Computed properties of Ca2TiMnO6 (Fm-3m)

This crystal was modelled from Sr2TiMnO6 (I4/m; itself made from SrTiO3 by substitution) by replacing Sr by Ca.

Method
Quantum ESPRESSO relaxed the cell in PBEsol, with GBRV 1.5 ultrasoft PBEsol pseudopotentials, cutoffs of 40 Ry for the orbitals and 320 Ry for the density, and Gaussian smearing of 0.02 eV. That geometry also served for the hybrid HSE06 (VASP) and PBEsol+U (VASP; U = 3 eV on Ti d, U = 4 eV on Mn d).

Computing times, on virtual CPUs of a shared server
Method | k-points | One run
PBEsol (Quantum ESPRESSO) | 6×6×6 | 2.3 min on 2 CPUs
PBEsol+U (VASP) | 6×6×6 | not given
HSE06 (VASP) | 3×3×3 | not given
One run is the wall time to compute the 10-atom cell from scratch, at fixed geometry with those k-points, plus any analysis of its bands, orbitals and charges, which differs between methods.

A machine-learned potential finds that this structure, once disturbed, distorts and gains at least 52 meV per atom. The HSE06 k-mesh misses a band edge, which was reached by a step of 0.17 eV along the PBEsol bands. The formation energy's elemental references include antiferromagnetic fcc Mn. Bulk Ca2TiMnO6 was computed with parallel spins. At its relaxed geometry under PBEsol, one antiparallel start ends about 70 meV per magnetic atom lower, so the moment, gap and stability given are not the ground state's.

Structure
{"space_group": "Fm-3m (No. 225)", "abc_angstrom": [7.546, 7.546, 7.546], "angles": [90, 90, 90], "sites": [["O", "24e", 0, 0, 0.246], ["Ti", "4b", 0, 0, 0.5], ["Mn", "4a", 0, 0, 0], ["Ca", "8c", 0.25, 0.25, 0.25]]}

Properties
Property | Method and value
Band gap (eV) | PBEsol gives 0.73, HSE06 gives 2.75, PBEsol+U gives 1.51
Formation energy (eV/atom) | PBEsol gives −2.804
Spin moment per atom (μB) | PBEsol gives 0.30, HSE06 gives 0.30, PBEsol+U gives 0.30
Volume per atom (Å³) | PBEsol gives 10.74

In PBEsol the valence edge is mainly Mn d and O p; the conduction edge is mainly Mn d and Ti d.

Stability
At 0 K, the machine-learned potential SevenNet-l3i5 finds it unstable, with imaginary vibration at the zone centre (down to 202i cm⁻¹).